Relaxed structures: AlBN2

A uniaxial stress strained AlBN2 along [100]. Positive strain is tensile. Indices refer to the conventional cell of the ordered crystal (P-4m2). On the cubic axes of the simpler crystal in which B and Al aren't told apart, [100] is of the type <110>. The atoms and the rest of the lattice relaxed, so that the only stress is the imposed one.

AlBN2 (P-4m2), relaxed in rVV10 (VASP):
{"group": "P-4m2", "cell": {"a": 2.821, "c": 8.276}, "sites": [["Al", "2g", 0, 0.5, 0.1438], ["B", "2g", 0, 0.5, 0.6062], ["N", "1b", 0.5, 0.5, 0], ["N", "1c", 0.5, 0.5, 0.5], ["N", "2e", 0, 0, 0.289]]}

AlBN2 (P-4m2), relaxed in SCAN+rVV10 (VASP):
{"group": "P-4m2", "cell": {"a": 2.791, "c": 8.186}, "sites": [["Al", "2g", 0, 0.5, 0.1438], ["B", "2g", 0, 0.5, 0.6062], ["N", "1b", 0.5, 0.5, 0], ["N", "1c", 0.5, 0.5, 0.5], ["N", "2e", 0, 0, 0.2889]]}

AlBN2 (P-4m2), -1.5% uniaxial strain along [100], relaxed in r2SCAN (VASP):
{"group": "Pmm2", "cell": {"a": 2.755, "b": 2.797, "c": 8.238}, "sites": [["Al", "1b", 0, 0.5, 0.1442], ["Al", "1c", 0.5, 0, 0.8568], ["B", "1b", 0, 0.5, 0.6061], ["B", "1c", 0.5, 0, 0.3937], ["N", "1a", 0, 0, 0.2886], ["N", "1a", 0, 0, 0.711], ["N", "1d", 0.5, 0.5, 0.5], ["N", "1d", 0.5, 0.5, 0.9997]]}

AlBN2 (P-4m2), -1.5% uniaxial strain along [100], relaxed in PBEsol (Quantum ESPRESSO):
{"group": "Pmm2", "cell": {"a": 2.752, "b": 2.793, "c": 8.267}, "sites": [["Al", "1b", 0, 0.5, 0.145], ["Al", "1c", 0.5, 0, 0.856], ["B", "1b", 0, 0.5, 0.6055], ["B", "1c", 0.5, 0, 0.3945], ["N", "1a", 0, 0, 0.2907], ["N", "1a", 0, 0, 0.7089], ["N", "1d", 0.5, 0.5, 0.5], ["N", "1d", 0.5, 0.5, 0.9996]]}

AlBN2 (P-4m2), -1.5% uniaxial strain along [100], relaxed in rVV10 (VASP):
{"group": "Pmm2", "cell": {"a": 2.778, "b": 2.82, "c": 8.313}, "sites": [["Al", "1b", 0, 0.5, 0.1443], ["Al", "1c", 0.5, 0, 0.8566], ["B", "1b", 0, 0.5, 0.606], ["B", "1c", 0.5, 0, 0.3937], ["N", "1a", 0, 0, 0.289], ["N", "1a", 0, 0, 0.7106], ["N", "1d", 0.5, 0.5, 0.5], ["N", "1d", 0.5, 0.5, 0.9997]]}

AlBN2 (P-4m2), -1.5% uniaxial strain along [100], relaxed in SCAN+rVV10 (VASP):
{"group": "Pmm2", "cell": {"a": 2.749, "b": 2.79, "c": 8.225}, "sites": [["Al", "1b", 0, 0.5, 0.1443], ["Al", "1c", 0.5, 0, 0.8567], ["B", "1b", 0, 0.5, 0.6061], ["B", "1c", 0.5, 0, 0.3937], ["N", "1a", 0, 0, 0.2889], ["N", "1a", 0, 0, 0.7107], ["N", "1d", 0.5, 0.5, 0.5], ["N", "1d", 0.5, 0.5, 0.9997]]}

AlBN2 (P-4m2), -3% uniaxial strain along [100], relaxed in r2SCAN (VASP):
{"group": "Pmm2", "cell": {"a": 2.713, "b": 2.796, "c": 8.276}, "sites": [["Al", "1b", 0, 0.5, 0.1446], ["Al", "1c", 0.5, 0, 0.8572], ["B", "1b", 0, 0.5, 0.606], ["B", "1c", 0.5, 0, 0.3937], ["N", "1a", 0, 0, 0.2886], ["N", "1a", 0, 0, 0.7106], ["N", "1d", 0.5, 0.5, 0.4999], ["N", "1d", 0.5, 0.5, 0.9994]]}

AlBN2 (P-4m2), -3% uniaxial strain along [100], relaxed in PBEsol (Quantum ESPRESSO):
{"group": "Pmm2", "cell": {"a": 2.71, "b": 2.792, "c": 8.306}, "sites": [["Al", "1b", 0, 0.5, 0.1455], ["Al", "1c", 0.5, 0, 0.8564], ["B", "1b", 0, 0.5, 0.6054], ["B", "1c", 0.5, 0, 0.3945], ["N", "1a", 0, 0, 0.2905], ["N", "1a", 0, 0, 0.7085], ["N", "1d", 0.5, 0.5, 0.4999], ["N", "1d", 0.5, 0.5, 0.9993]]}

AlBN2 (P-4m2), -3% uniaxial strain along [100], relaxed in rVV10 (VASP):
{"group": "Pmm2", "cell": {"a": 2.736, "b": 2.82, "c": 8.35}, "sites": [["Al", "1b", 0, 0.5, 0.1448], ["Al", "1c", 0.5, 0, 0.857], ["B", "1b", 0, 0.5, 0.6059], ["B", "1c", 0.5, 0, 0.3937], ["N", "1a", 0, 0, 0.289], ["N", "1a", 0, 0, 0.7102], ["N", "1d", 0.5, 0.5, 0.5], ["N", "1d", 0.5, 0.5, 0.9994]]}

AlBN2 (P-4m2), -3% uniaxial strain along [100], relaxed in SCAN+rVV10 (VASP):
{"group": "Pmm2", "cell": {"a": 2.707, "b": 2.789, "c": 8.263}, "sites": [["Al", "1b", 0, 0.5, 0.1447], ["Al", "1c", 0.5, 0, 0.8571], ["B", "1b", 0, 0.5, 0.606], ["B", "1c", 0.5, 0, 0.3937], ["N", "1a", 0, 0, 0.2888], ["N", "1a", 0, 0, 0.7103], ["N", "1d", 0.5, 0.5, 0.4999], ["N", "1d", 0.5, 0.5, 0.9994]]}

AlBN2 (P-4m2), -4.5% uniaxial strain along [100], relaxed in r2SCAN (VASP):
{"group": "Pmm2", "cell": {"a": 2.672, "b": 2.794, "c": 8.313}, "sites": [["Al", "1b", 0, 0.5, 0.1451], ["Al", "1c", 0.5, 0, 0.8577], ["B", "1b", 0, 0.5, 0.606], ["B", "1c", 0.5, 0, 0.3937], ["N", "1a", 0, 0, 0.2885], ["N", "1a", 0, 0, 0.7102], ["N", "1d", 0.5, 0.5, 0.4999], ["N", "1d", 0.5, 0.5, 0.999]]}

AlBN2 (P-4m2), -4.5% uniaxial strain along [100], relaxed in PBEsol (Quantum ESPRESSO):
{"group": "Pmm2", "cell": {"a": 2.668, "b": 2.791, "c": 8.345}, "sites": [["Al", "1b", 0, 0.5, 0.1459], ["Al", "1c", 0.5, 0, 0.8569], ["B", "1b", 0, 0.5, 0.6055], ["B", "1c", 0.5, 0, 0.3946], ["N", "1a", 0, 0, 0.2904], ["N", "1a", 0, 0, 0.7081], ["N", "1d", 0.5, 0.5, 0.4998], ["N", "1d", 0.5, 0.5, 0.9989]]}

AlBN2 (P-4m2), -4.5% uniaxial strain along [100], relaxed in rVV10 (VASP):
{"group": "Pmm2", "cell": {"a": 2.694, "b": 2.819, "c": 8.386}, "sites": [["Al", "1b", 0, 0.5, 0.1452], ["Al", "1c", 0.5, 0, 0.8574], ["B", "1b", 0, 0.5, 0.6058], ["B", "1c", 0.5, 0, 0.3937], ["N", "1a", 0, 0, 0.289], ["N", "1a", 0, 0, 0.7098], ["N", "1d", 0.5, 0.5, 0.5], ["N", "1d", 0.5, 0.5, 0.999]]}

AlBN2 (P-4m2), -4.5% uniaxial strain along [100], relaxed in SCAN+rVV10 (VASP):
{"group": "Pmm2", "cell": {"a": 2.665, "b": 2.787, "c": 8.3}, "sites": [["Al", "1b", 0, 0.5, 0.1452], ["Al", "1c", 0.5, 0, 0.8576], ["B", "1b", 0, 0.5, 0.6059], ["B", "1c", 0.5, 0, 0.3938], ["N", "1a", 0, 0, 0.2887], ["N", "1a", 0, 0, 0.7099], ["N", "1d", 0.5, 0.5, 0.4998], ["N", "1d", 0.5, 0.5, 0.999]]}

AlBN2 (P-4m2), -4.5% uniaxial strain along [100], other dimensions held, relaxed in r2SCAN (VASP):
{"group": "Pmm2", "cell": {"a": 2.672, "b": 2.797, "c": 8.2}, "sites": [["Al", "1b", 0, 0.5, 0.1454], ["Al", "1c", 0.5, 0, 0.8577], ["B", "1b", 0, 0.5, 0.606], ["B", "1c", 0.5, 0, 0.3939], ["N", "1a", 0, 0, 0.2886], ["N", "1a", 0, 0, 0.7099], ["N", "1d", 0.5, 0.5, 0.4998], ["N", "1d", 0.5, 0.5, 0.9989]]}

AlBN2 (P-4m2), -4.5% uniaxial strain along [100], other dimensions held, relaxed in PBEsol (Quantum ESPRESSO):
{"group": "Pmm2", "cell": {"a": 2.668, "b": 2.794, "c": 8.227}, "sites": [["Al", "1b", 0, 0.5, 0.1462], ["Al", "1c", 0.5, 0, 0.8569], ["B", "1b", 0, 0.5, 0.6054], ["B", "1c", 0.5, 0, 0.3947], ["N", "1a", 0, 0, 0.2905], ["N", "1a", 0, 0, 0.7078], ["N", "1d", 0.5, 0.5, 0.4997], ["N", "1d", 0.5, 0.5, 0.9988]]}

AlBN2 (P-4m2), -4.5% uniaxial strain along [100], other dimensions held, relaxed in rVV10 (VASP):
{"group": "Pmm2", "cell": {"a": 2.694, "b": 2.821, "c": 8.276}, "sites": [["Al", "1b", 0, 0.5, 0.1455], ["Al", "1c", 0.5, 0, 0.8575], ["B", "1b", 0, 0.5, 0.6058], ["B", "1c", 0.5, 0, 0.3939], ["N", "1a", 0, 0, 0.289], ["N", "1a", 0, 0, 0.7095], ["N", "1d", 0.5, 0.5, 0.4999], ["N", "1d", 0.5, 0.5, 0.9989]]}

AlBN2 (P-4m2), -4.5% uniaxial strain along [100], other dimensions held, relaxed in SCAN+rVV10 (VASP):
{"group": "Pmm2", "cell": {"a": 2.665, "b": 2.791, "c": 8.186}, "sites": [["Al", "1b", 0, 0.5, 0.1455], ["Al", "1c", 0.5, 0, 0.8576], ["B", "1b", 0, 0.5, 0.6059], ["B", "1c", 0.5, 0, 0.3939], ["N", "1a", 0, 0, 0.2888], ["N", "1a", 0, 0, 0.7096], ["N", "1d", 0.5, 0.5, 0.4997], ["N", "1d", 0.5, 0.5, 0.9989]]}
